Crystal record: MnAs2O4 (P42/mbc)

The starting structure is Materials Project mp-752598.

VASP relaxed the atoms and the lattice in PBE+U, with PBE PAW potentials (O, Mn_pv, As), a 520 eV cutoff, Gaussian smearing of 0.05 eV, U = 3.9 eV on Mn d and 3×3×4 k-points along the computed cell's own vectors. r2SCAN was run once at that geometry, with no U, from the same starting spins. The spins are collinear and spin–orbit coupling is left out, so no moment has an orbital part. An atom's moment is the part within a sphere round it, so the atoms' moments needn't add up to the cell's. In a test, such moments on V to Ni lay typically 0.2 to 0.4 μB from measured ordered moments. In a test, a search of spin orders like the one below ended with antiparallel spins for three in four known antiferromagnets, and with parallel ones for seven in eight ferromagnets.

Computing times, on virtual CPUs of a shared server
Method | k-points | Work | Runs | Total CPU time
PBE+U (VASP) | 3×3×4 | 1 cell of 28 atoms, relaxed | 6 | 2.2 h
r2SCAN (VASP) | 3×3×4 | 1 cell of 28 atoms, fixed geometry | 1 | 48 min
A total includes any relaxation, mostly from another method's geometry, and further runs for band edges, spin states, other properties or references, whose cells and meshes can differ.

The PBE+U formation energy is against the pure elements, each relaxed by the same method but with no U on Mn. It includes the fitted corrections of Wang et al. (2021) that the Materials Project uses: −0.687 eV for each O and −1.668 eV for each Mn. In a test on known compounds, such values lay typically 0.05 eV per atom from measured enthalpies, and over 0.18 in one case of ten. It doesn't show whether the crystal is stable against other compounds.

The crystal is tetragonal (P42/mbc). Its 28-atom cell in POSCAR format:
MnAs2O4
1.0
8.7577 0 0
0 8.7577 0
0 0 5.8653
O Mn As
16 4 8
Direct
0.1108 0.639 0
0.139 0.6108 0.5
0.361 0.1108 0.5
0.3892 0.139 0
0.6108 0.861 0
0.639 0.8892 0.5
0.861 0.3892 0.5
0.8892 0.361 0
0.1857 0.3143 0.25
0.1857 0.3143 0.75
0.3143 0.8143 0.25
0.3143 0.8143 0.75
0.6857 0.1857 0.25
0.6857 0.1857 0.75
0.8143 0.6857 0.25
0.8143 0.6857 0.75
0 0.5 0.75
0.5 0 0.75
0 0.5 0.25
0.5 0 0.25
0.1759 0.8082 0.5
0.1918 0.1759 0
0.3082 0.6759 0
0.3241 0.3082 0.5
0.6759 0.6918 0.5
0.6918 0.3241 0
0.8082 0.8241 0
0.8241 0.1918 0.5

Spin moments in μB, in the same order of atoms:
PBE+U: 0.00 0.00 0.00 0.00 0.00 0.00 0.00 0.00 −0.01 0.01 0.01 −0.01 0.01 −0.01 −0.01 0.01 4.60 −4.60 −4.60 4.60 0.00 0.00 0.00 0.00 0.00 0.00 0.00 0.00
r2SCAN: 0.00 0.00 0.00 0.00 0.00 0.00 0.00 0.00 −0.02 0.02 0.02 −0.02 0.02 −0.02 −0.02 0.02 4.51 −4.51 −4.51 4.51 0.00 0.00 0.00 0.00 0.00 0.00 0.00 0.00

Property | Method and value
Net spin moment of the 28-atom cell | PBE+U gives 0.00 μB, r2SCAN gives 0.00 μB
Formation energy | PBE+U gives −1.763 eV/atom
Volume | PBE+U gives 16.07 Å³ per atom

In PBE+U the state given has antiparallel spins that cancel, and a gap at the computed k-points. Its spins started with sizes of 5 μB on Mn. The crystal was first relaxed from a start with parallel spins, and two other patterns of signs were then tried at that geometry. The lower lay 38 meV per atom of Mn below the first state, so it was relaxed in its turn and is the one given. The first had parallel spins, with a net moment of 20.00 μB for this cell. An order that wasn't tried may lie lower. The relaxation kept the symmetry of the atoms and their starting spins. Any distortions of under 0.02 Å were then averaged out.